Monoclinic Mo2PtNiSi4 from first principles

This crystal was built from Ti2PtNiSi4 (Pm; itself made from PtSi by substitution) by replacing Ti by Mo.

GPAW relaxed the cell in PBEsol, with GPAW's PBE PAW data sets, plane waves to 600 eV, Gaussian smearing of 0.1 eV.

Computing times, on virtual CPUs of a shared server
Method | k-points | One run
PBEsol (GPAW) | 6×10×6 | 2.5 min on 8 CPUs
One run is the wall time to compute the 8-atom cell from scratch, at fixed geometry with those k-points, plus any analysis of its bands, orbitals and charges, which differs between methods.

The density of states is a broadened average over interpolated bands, and can be 20% or more from the value at the Fermi level itself. The properties listed below are for a state with no moment on Ni.

Property | PBEsol
Formation energy (eV/atom) | −0.435
Volume per atom (Å³) | 13.95
Density of states at E_F (states/eV per atom) | 0.32

It has no band gap in PBEsol. PBEsol in the program VASP has no result, as its relaxation didn't settle in 14 steps. The machine-learned potential SevenNet-l3i5 has no result, as it relaxes the parent to another structure.

The crystal is monoclinic (Pm). Its primitive cell in extended XYZ format, in Å:
8
Lattice="5.5065 0 0.5209 0 3.4606 0 0.5893 0 5.9112" pbc="T T T"
Si 3.567 0 0.801
Si 2.434 1.73 5.586
Si 1.219 0 2.516
Si 5.166 1.73 4.271
Mo 3.437 0 3.869
Mo 5.255 1.73 1.889
Ni 2.592 1.73 1.826
Pt 0.712 0 4.97